Relaxed structures: BaO2

A uniaxial stress strained BaO2 along [110]. Positive strain is tensile. The atoms and the rest of the lattice relaxed, so that the only stress is the imposed one.

BaO2 (I4/mmm), relaxed in PBEsol+D3(BJ) (Quantum ESPRESSO):
{"group": "I4/mmm", "cell": {"a": 3.761, "c": 6.74}, "sites": [["Ba", "2a", 0, 0, 0], ["O", "4e", 0, 0, 0.3905]]}

BaO2 (I4/mmm), relaxed in r2SCAN+D4 (VASP):
{"group": "I4/mmm", "cell": {"a": 3.799, "c": 6.835}, "sites": [["Ba", "2a", 0, 0, 0], ["O", "4e", 0, 0, 0.391]]}

BaO2 (I4/mmm), -1.5% uniaxial strain along [110], relaxed in HSE06 (VASP) (doubtful: two programs disagree under PBEsol):
{"group": "Fmmm", "cell": {"a": 5.299, "b": 5.406, "c": 6.882}, "sites": [["Ba", "4a", 0, 0, 0], ["O", "8i", 0, 0, 0.3933]]}

BaO2 (I4/mmm), -1.5% uniaxial strain along [110], relaxed in PBEsol (VASP) (doubtful: two programs disagree under PBEsol):
{"group": "Fmmm", "cell": {"a": 5.256, "b": 5.361, "c": 6.771}, "sites": [["Ba", "4a", 0, 0, 0], ["O", "8i", 0, 0, 0.3908]]}

BaO2 (I4/mmm), -1.5% uniaxial strain along [110], relaxed in r2SCAN (VASP) (doubtful: two programs disagree under PBEsol):
{"group": "Fmmm", "cell": {"a": 5.306, "b": 5.412, "c": 6.877}, "sites": [["Ba", "4a", 0, 0, 0], ["O", "8i", 0, 0, 0.3915]]}

BaO2 (I4/mmm), -1.5% uniaxial strain along [110], relaxed in PBEsol+D3(BJ) (Quantum ESPRESSO):
{"group": "Fmmm", "cell": {"a": 5.238, "b": 5.34, "c": 6.756}, "sites": [["Ba", "4a", 0, 0, 0], ["O", "8i", 0, 0, 0.3907]]}

BaO2 (I4/mmm), -1.5% uniaxial strain along [110], relaxed in r2SCAN+D4 (VASP):
{"group": "Fmmm", "cell": {"a": 5.292, "b": 5.395, "c": 6.854}, "sites": [["Ba", "4a", 0, 0, 0], ["O", "8i", 0, 0, 0.3912]]}

BaO2 (I4/mmm), -1.5% uniaxial strain along [110], relaxed in LDA (SIESTA):
{"group": "Fmmm", "cell": {"a": 5.204, "b": 5.302, "c": 6.687}, "sites": [["Ba", "4a", 0, 0, 0], ["O", "8i", 0, 0, 0.3899]]}

BaO2 (I4/mmm), -0.75% uniaxial strain along [110], relaxed in HSE06 (VASP) (doubtful: two programs disagree under PBEsol):
{"group": "Fmmm", "cell": {"a": 5.339, "b": 5.392, "c": 6.869}, "sites": [["Ba", "4a", 0, 0, 0], ["O", "8i", 0, 0, 0.3931]]}

BaO2 (I4/mmm), -0.75% uniaxial strain along [110], relaxed in PBEsol (VASP) (doubtful: two programs disagree under PBEsol):
{"group": "Fmmm", "cell": {"a": 5.296, "b": 5.348, "c": 6.761}, "sites": [["Ba", "4a", 0, 0, 0], ["O", "8i", 0, 0, 0.3907]]}

BaO2 (I4/mmm), -0.75% uniaxial strain along [110], relaxed in r2SCAN (VASP) (doubtful: two programs disagree under PBEsol):
{"group": "Fmmm", "cell": {"a": 5.347, "b": 5.399, "c": 6.868}, "sites": [["Ba", "4a", 0, 0, 0], ["O", "8i", 0, 0, 0.3914]]}

BaO2 (I4/mmm), -0.75% uniaxial strain along [110], relaxed in PBEsol+D3(BJ) (Quantum ESPRESSO):
{"group": "Fmmm", "cell": {"a": 5.278, "b": 5.329, "c": 6.748}, "sites": [["Ba", "4a", 0, 0, 0], ["O", "8i", 0, 0, 0.3906]]}

BaO2 (I4/mmm), -0.75% uniaxial strain along [110], relaxed in r2SCAN+D4 (VASP):
{"group": "Fmmm", "cell": {"a": 5.332, "b": 5.384, "c": 6.844}, "sites": [["Ba", "4a", 0, 0, 0], ["O", "8i", 0, 0, 0.3911]]}

BaO2 (I4/mmm), -0.75% uniaxial strain along [110], relaxed in LDA (SIESTA):
{"group": "Fmmm", "cell": {"a": 5.243, "b": 5.292, "c": 6.68}, "sites": [["Ba", "4a", 0, 0, 0], ["O", "8i", 0, 0, 0.3898]]}

BaO2 (I4/mmm), +0.75% uniaxial strain along [110], relaxed in HSE06 (VASP) (doubtful: two programs disagree under PBEsol):
{"group": "Fmmm", "cell": {"a": 5.368, "b": 5.42, "c": 6.848}, "sites": [["Ba", "4a", 0, 0, 0], ["O", "8i", 0, 0, 0.3928]]}

BaO2 (I4/mmm), +0.75% uniaxial strain along [110], relaxed in PBEsol (VASP) (doubtful: two programs disagree under PBEsol):
{"group": "Fmmm", "cell": {"a": 5.325, "b": 5.376, "c": 6.743}, "sites": [["Ba", "4a", 0, 0, 0], ["O", "8i", 0, 0, 0.3904]]}

BaO2 (I4/mmm), +0.75% uniaxial strain along [110], relaxed in r2SCAN (VASP) (doubtful: two programs disagree under PBEsol):
{"group": "Fmmm", "cell": {"a": 5.376, "b": 5.427, "c": 6.849}, "sites": [["Ba", "4a", 0, 0, 0], ["O", "8i", 0, 0, 0.3911]]}

BaO2 (I4/mmm), +0.75% uniaxial strain along [110], relaxed in PBEsol+D3(BJ) (Quantum ESPRESSO):
{"group": "Fmmm", "cell": {"a": 5.308, "b": 5.358, "c": 6.732}, "sites": [["Ba", "4a", 0, 0, 0], ["O", "8i", 0, 0, 0.3904]]}

BaO2 (I4/mmm), +0.75% uniaxial strain along [110], relaxed in r2SCAN+D4 (VASP):
{"group": "Fmmm", "cell": {"a": 5.36, "b": 5.412, "c": 6.827}, "sites": [["Ba", "4a", 0, 0, 0], ["O", "8i", 0, 0, 0.3909]]}

BaO2 (I4/mmm), +0.75% uniaxial strain along [110], relaxed in LDA (SIESTA):
{"group": "Fmmm", "cell": {"a": 5.274, "b": 5.322, "c": 6.665}, "sites": [["Ba", "4a", 0, 0, 0], ["O", "8i", 0, 0, 0.3896]]}

BaO2 (I4/mmm), +1.5% uniaxial strain along [110], relaxed in HSE06 (VASP) (doubtful: two programs disagree under PBEsol):
{"group": "Fmmm", "cell": {"a": 5.356, "b": 5.46, "c": 6.838}, "sites": [["Ba", "4a", 0, 0, 0], ["O", "8i", 0, 0, 0.3927]]}

BaO2 (I4/mmm), +1.5% uniaxial strain along [110], relaxed in PBEsol (VASP) (doubtful: two programs disagree under PBEsol):
{"group": "Fmmm", "cell": {"a": 5.314, "b": 5.416, "c": 6.734}, "sites": [["Ba", "4a", 0, 0, 0], ["O", "8i", 0, 0, 0.3903]]}

BaO2 (I4/mmm), +1.5% uniaxial strain along [110], relaxed in r2SCAN (VASP) (doubtful: two programs disagree under PBEsol):
{"group": "Fmmm", "cell": {"a": 5.365, "b": 5.468, "c": 6.841}, "sites": [["Ba", "4a", 0, 0, 0], ["O", "8i", 0, 0, 0.391]]}

BaO2 (I4/mmm), +1.5% uniaxial strain along [110], relaxed in PBEsol+D3(BJ) (Quantum ESPRESSO):
{"group": "Fmmm", "cell": {"a": 5.298, "b": 5.398, "c": 6.725}, "sites": [["Ba", "4a", 0, 0, 0], ["O", "8i", 0, 0, 0.3903]]}

BaO2 (I4/mmm), +1.5% uniaxial strain along [110], relaxed in r2SCAN+D4 (VASP):
{"group": "Fmmm", "cell": {"a": 5.349, "b": 5.453, "c": 6.819}, "sites": [["Ba", "4a", 0, 0, 0], ["O", "8i", 0, 0, 0.3907]]}

BaO2 (I4/mmm), +1.5% uniaxial strain along [110], relaxed in LDA (SIESTA):
{"group": "Fmmm", "cell": {"a": 5.265, "b": 5.362, "c": 6.658}, "sites": [["Ba", "4a", 0, 0, 0], ["O", "8i", 0, 0, 0.3895]]}

BaO2 (I4/mmm), +1.5% uniaxial strain along [110], other dimensions held, relaxed in HSE06 (VASP) (doubtful: two programs disagree under PBEsol):
{"group": "Fmmm", "cell": {"a": 5.38, "b": 5.46, "c": 6.858}, "sites": [["Ba", "4a", 0, 0, 0], ["O", "8i", 0, 0, 0.3929]]}

BaO2 (I4/mmm), +1.5% uniaxial strain along [110], other dimensions held, relaxed in PBEsol (VASP) (doubtful: two programs disagree under PBEsol):
{"group": "Fmmm", "cell": {"a": 5.336, "b": 5.416, "c": 6.752}, "sites": [["Ba", "4a", 0, 0, 0], ["O", "8i", 0, 0, 0.3905]]}

BaO2 (I4/mmm), +1.5% uniaxial strain along [110], other dimensions held, relaxed in r2SCAN (VASP) (doubtful: two programs disagree under PBEsol):
{"group": "Fmmm", "cell": {"a": 5.387, "b": 5.468, "c": 6.859}, "sites": [["Ba", "4a", 0, 0, 0], ["O", "8i", 0, 0, 0.3912]]}

BaO2 (I4/mmm), +1.5% uniaxial strain along [110], other dimensions held, relaxed in PBEsol+D3(BJ) (Quantum ESPRESSO):
{"group": "Fmmm", "cell": {"a": 5.318, "b": 5.398, "c": 6.74}, "sites": [["Ba", "4a", 0, 0, 0], ["O", "8i", 0, 0, 0.3904]]}

BaO2 (I4/mmm), +1.5% uniaxial strain along [110], other dimensions held, relaxed in r2SCAN+D4 (VASP):
{"group": "Fmmm", "cell": {"a": 5.372, "b": 5.453, "c": 6.836}, "sites": [["Ba", "4a", 0, 0, 0], ["O", "8i", 0, 0, 0.3909]]}

BaO2 (I4/mmm), +1.5% uniaxial strain along [110], other dimensions held, relaxed in LDA (SIESTA):
{"group": "Fmmm", "cell": {"a": 5.283, "b": 5.362, "c": 6.672}, "sites": [["Ba", "4a", 0, 0, 0], ["O", "8i", 0, 0, 0.3897]]}
